Rh2PtTi4 (R-3m)

Rh2PtTi4 was derived from Co2NiAl4 (R-3m) by replacing Ni by Pt, then replacing Co by Rh, then replacing Al by Ti.

Method
The geometry is from r2SCAN (our DFT code, 500 eV cutoff) under symmetry constraints. Single-point runs followed with the hybrid HISS+SOC (our DFT code). Values from the hybrid HSE06 (our DFT code) and PBEsol (our DFT code) follow a separate relaxation.

Computing times, on virtual CPUs of a shared AMD EPYC server
Method | k-points | One run
r2SCAN (our DFT code) | 10×10×5 | 88 s on 1 CPU
r2SCAN (VASP) | 10×10×5 | not given
PBEsol (our DFT code) | 10×10×5 | 67 s on 1 CPU
MS2 (VASP) | 10×10×5 | not given
r2SCAN-L (VASP) | 10×10×5 | not given
HSE06 (our DFT code) | 10×10×5 | 2 min on 8 CPUs
HISS+SOC (our DFT code) | 10×10×5 | 9.5 min on 16 CPUs
RPA@r2SCAN (VASP) | n/a | not given
One run is the wall time to compute the 7-atom cell from scratch, at fixed geometry with those k-points, plus any analysis of its bands, orbitals and charges, which differs between methods. The RPA's time for a cell covers about twenty starts of its program, on the primitive cell and several k-meshes, which count as one run.

HSE06 tends to make a metal's bands too wide and its moments too large, so a GGA is often nearer to measurement. HISS+SOC tends to make a metal's bands too wide and its moments too large, so a GGA is often nearer to measurement. HISS is a doubly range-separated hybrid on PBE, with exact exchange only at middle range. The density of states is a broadened average over interpolated bands, and can be 20% or more from the value at the Fermi level itself.

Properties
Property | Method and value
Formation energy (eV/atom) | r2SCAN gives −0.657, HSE06 gives −0.719, PBEsol gives −0.603
Volume per atom (Å³) | r2SCAN gives 16.14, HSE06 gives 15.89, PBEsol gives 15.74
Bulk modulus (GPa) | PBEsol gives 168
Density of states within 0.4 eV of E_F (states/eV per atom) | r2SCAN gives 1.10, HSE06 gives 0.76, PBEsol gives 1.10, HISS+SOC gives 0.76
Shear modulus (GPa) | PBEsol gives 43
Debye temperature from elasticity (K) | PBEsol gives 293

It has no band gap in r2SCAN, and the states at the Fermi level are mainly Ti d. It has none in HSE06 or HISS+SOC either.

Stability
At 0 K, PBEsol finds no imaginary vibration at the zone centre. The RPA's numerical error is about 5 meV per atom in a crystal with a clear gap and 15 in one without, or at times three times that, so it doesn't resolve smaller differences. In RPA@r2SCAN (VASP), at the r2SCAN geometry, this crystal's formation energy from the elements is −0.609 eV/atom.

Structure
Trigonal, R-3m (No. 166, hexagonal axes), with a = 4.364 Å, c = 20.553 Å
Ti 6c (0, 0, 0.1332), 6c (0, 0, 0.3870)
Rh 6c (0, 0, 0.2561)
Pt 3a (0, 0, 0)